Relaxed structures: Sb2Se2Te

In Sb2Se2Te, one Sb atom in 14 (next to 6 Se) was replaced by Ge, Pb or Bi. All runs used one cell of 35 atoms, in which the atoms and the lattice relaxed.

Ge substituting for Sb (next to 6 Se) in Sb2Se2Te (R3m), 1 in 14, relaxed in r2SCAN+D3(BJ):
{"group": "R3", "cell": {"a": 10.804, "c": 29.592}, "sites": [["Ge", "3a", 0, 0, 0.9344], ["Sb", "3a", 0, 0, 0.1405], ["Sb", "9b", 0.0467, 0.2382, 0.8077], ["Sb", "9b", 0.0513, 0.243, 0.599], ["Sb", "9b", 0.1409, 0.7114, 0.1423], ["Sb", "9b", 0.1425, 0.7172, 0.9326], ["Se", "3a", 0, 0, 0.3167], ["Se", "3a", 0, 0, 0.537], ["Se", "9b", 0.0463, 0.2332, 0.9825], ["Se", "9b", 0.0471, 0.2382, 0.2041], ["Se", "9b", 0.141, 0.7132, 0.3168], ["Se", "9b", 0.1431, 0.7153, 0.5371], ["Te", "3a", 0, 0, 0.7478], ["Te", "9b", 0.0475, 0.2377, 0.4149], ["Te", "9b", 0.1424, 0.7141, 0.748]]}

Ge substituting for Sb (next to 6 Se) in Sb2Se2Te (R3m), 1 in 14, relaxed in rVV10:
{"group": "R3", "cell": {"a": 11.071, "c": 29.439}, "sites": [["Ge", "3a", 0, 0, 0.3632], ["Sb", "3a", 0, 0, 0.5675], ["Sb", "9b", 0.047, 0.2383, 0.2346], ["Sb", "9b", 0.0509, 0.2429, 0.0292], ["Sb", "9b", 0.1408, 0.7111, 0.5691], ["Sb", "9b", 0.1428, 0.7177, 0.3627], ["Se", "3a", 0, 0, 0.7482], ["Se", "3a", 0, 0, 0.9657], ["Se", "9b", 0.0463, 0.2327, 0.4137], ["Se", "9b", 0.0471, 0.2381, 0.6328], ["Se", "9b", 0.1413, 0.7135, 0.7484], ["Se", "9b", 0.1442, 0.7149, 0.9661], ["Te", "3a", 0, 0, 0.1736], ["Te", "9b", 0.0469, 0.2373, 0.8407], ["Te", "9b", 0.1425, 0.714, 0.1738]]}

Ge substituting for Sb (next to 6 Se) in Sb2Se2Te (R3m), 1 in 14, relaxed in r2SCAN+rVV10:
{"group": "R3", "cell": {"a": 10.81, "c": 29.599}, "sites": [["Ge", "3a", 0, 0, 0.9242], ["Sb", "3a", 0, 0, 0.7166], ["Sb", "9b", 0.0449, 0.8077, 0.3815], ["Sb", "9b", 0.0507, 0.809, 0.591], ["Sb", "9b", 0.1413, 0.4231, 0.9247], ["Sb", "9b", 0.1419, 0.4283, 0.7161], ["Se", "3a", 0, 0, 0.3202], ["Se", "3a", 0, 0, 0.5402], ["Se", "9b", 0.0465, 0.8074, 0.2068], ["Se", "9b", 0.0484, 0.8112, 0.9863], ["Se", "9b", 0.1422, 0.4283, 0.3198], ["Se", "9b", 0.1479, 0.4352, 0.5416], ["Te", "3a", 0, 0, 0.1094], ["Te", "9b", 0.0474, 0.809, 0.7759], ["Te", "9b", 0.1429, 0.4293, 0.1089]]}

Pb substituting for Sb (next to 6 Se) in Sb2Se2Te (R3m), 1 in 14, relaxed in r2SCAN+D3(BJ):
{"group": "R3", "cell": {"a": 10.879, "c": 29.688}, "sites": [["Pb", "3a", 0, 0, 0.9227], ["Sb", "3a", 0, 0, 0.7173], ["Sb", "9b", 0.0454, 0.8095, 0.3823], ["Sb", "9b", 0.0541, 0.8159, 0.5924], ["Sb", "9b", 0.1402, 0.432, 0.9237], ["Sb", "9b", 0.1441, 0.4293, 0.7155], ["Se", "3a", 0, 0, 0.3218], ["Se", "3a", 0, 0, 0.5421], ["Se", "9b", 0.0425, 0.8078, 0.2074], ["Se", "9b", 0.0486, 0.808, 0.9881], ["Se", "9b", 0.1228, 0.4065, 0.539], ["Se", "9b", 0.1428, 0.4319, 0.3197], ["Te", "3a", 0, 0, 0.1083], ["Te", "9b", 0.0474, 0.8091, 0.7757], ["Te", "9b", 0.1456, 0.4283, 0.1083]]}

Pb substituting for Sb (next to 6 Se) in Sb2Se2Te (R3m), 1 in 14, relaxed in rVV10:
{"group": "R3", "cell": {"a": 11.141, "c": 29.512}, "sites": [["Pb", "3a", 0, 0, 0.0781], ["Sb", "3a", 0, 0, 0.2812], ["Sb", "9b", 0.0432, 0.2365, 0.7442], ["Sb", "9b", 0.0475, 0.2376, 0.9491], ["Sb", "9b", 0.1427, 0.7123, 0.2828], ["Sb", "9b", 0.1473, 0.7191, 0.0763], ["Se", "3a", 0, 0, 0.4614], ["Se", "3a", 0, 0, 0.679], ["Se", "9b", 0.0446, 0.2357, 0.3471], ["Se", "9b", 0.0499, 0.2559, 0.1305], ["Se", "9b", 0.14, 0.7155, 0.6788], ["Se", "9b", 0.1408, 0.7104, 0.4622], ["Te", "3a", 0, 0, 0.8885], ["Te", "9b", 0.0505, 0.2383, 0.5554], ["Te", "9b", 0.1425, 0.7139, 0.8881]]}

Pb substituting for Sb (next to 6 Se) in Sb2Se2Te (R3m), 1 in 14, relaxed in r2SCAN+rVV10:
{"group": "R3", "cell": {"a": 10.889, "c": 29.711}, "sites": [["Pb", "3a", 0, 0, 0.363], ["Sb", "3a", 0, 0, 0.5685], ["Sb", "9b", 0.0417, 0.2348, 0.0287], ["Sb", "9b", 0.0481, 0.2373, 0.2369], ["Sb", "9b", 0.1428, 0.7121, 0.5701], ["Sb", "9b", 0.1492, 0.7208, 0.36], ["Se", "3a", 0, 0, 0.7436], ["Se", "3a", 0, 0, 0.9639], ["Se", "9b", 0.0442, 0.2347, 0.6327], ["Se", "9b", 0.0497, 0.26, 0.4134], ["Se", "9b", 0.1411, 0.7091, 0.7451], ["Se", "9b", 0.1414, 0.7154, 0.9643], ["Te", "3a", 0, 0, 0.1773], ["Te", "9b", 0.0506, 0.2384, 0.8441], ["Te", "9b", 0.1425, 0.7141, 0.1766]]}

Bi substituting for Sb (next to 6 Se) in Sb2Se2Te (R3m), 1 in 14, relaxed in r2SCAN+D3(BJ):
{"group": "R3", "cell": {"a": 10.906, "c": 29.602}, "sites": [["Bi", "3a", 0, 0, 0.9322], ["Sb", "3a", 0, 0, 0.1413], ["Sb", "9b", 0.0437, 0.2356, 0.599], ["Sb", "9b", 0.0483, 0.2378, 0.8085], ["Sb", "9b", 0.1447, 0.7156, 0.1411], ["Sb", "9b", 0.1452, 0.7158, 0.9319], ["Se", "3a", 0, 0, 0.3158], ["Se", "3a", 0, 0, 0.5369], ["Se", "9b", 0.0466, 0.2371, 0.2041], ["Se", "9b", 0.0495, 0.2486, 0.9836], ["Se", "9b", 0.1426, 0.713, 0.316], ["Se", "9b", 0.1431, 0.7139, 0.5374], ["Te", "3a", 0, 0, 0.7489], ["Te", "9b", 0.0487, 0.2383, 0.4155], ["Te", "9b", 0.1428, 0.7142, 0.7486]]}

Bi substituting for Sb (next to 6 Se) in Sb2Se2Te (R3m), 1 in 14, relaxed in rVV10:
{"group": "R3", "cell": {"a": 11.169, "c": 29.38}, "sites": [["Bi", "3a", 0, 0, 0.6377], ["Sb", "3a", 0, 0, 0.432], ["Sb", "9b", 0.0485, 0.8112, 0.3045], ["Sb", "9b", 0.0489, 0.8111, 0.0988], ["Sb", "9b", 0.1418, 0.4304, 0.6375], ["Sb", "9b", 0.1435, 0.4288, 0.4317], ["Se", "3a", 0, 0, 0.0341], ["Se", "3a", 0, 0, 0.2523], ["Se", "9b", 0.0466, 0.8092, 0.9189], ["Se", "9b", 0.0475, 0.809, 0.7006], ["Se", "9b", 0.1363, 0.4205, 0.2513], ["Se", "9b", 0.1426, 0.4293, 0.0338], ["Te", "3a", 0, 0, 0.8258], ["Te", "9b", 0.0475, 0.8096, 0.4926], ["Te", "9b", 0.1439, 0.4283, 0.8257]]}

Bi substituting for Sb (next to 6 Se) in Sb2Se2Te (R3m), 1 in 14, relaxed in r2SCAN+rVV10:
{"group": "R3", "cell": {"a": 10.916, "c": 29.62}, "sites": [["Bi", "3a", 0, 0, 0.3608], ["Sb", "3a", 0, 0, 0.5698], ["Sb", "9b", 0.0437, 0.2356, 0.0276], ["Sb", "9b", 0.0484, 0.2378, 0.2371], ["Sb", "9b", 0.1447, 0.7156, 0.5696], ["Sb", "9b", 0.1452, 0.7159, 0.3605], ["Se", "3a", 0, 0, 0.7444], ["Se", "3a", 0, 0, 0.9654], ["Se", "9b", 0.0466, 0.2371, 0.6327], ["Se", "9b", 0.0494, 0.2484, 0.4123], ["Se", "9b", 0.1426, 0.7131, 0.7446], ["Se", "9b", 0.143, 0.7139, 0.9659], ["Te", "3a", 0, 0, 0.1774], ["Te", "9b", 0.0487, 0.2383, 0.844], ["Te", "9b", 0.1428, 0.7143, 0.1771]]}
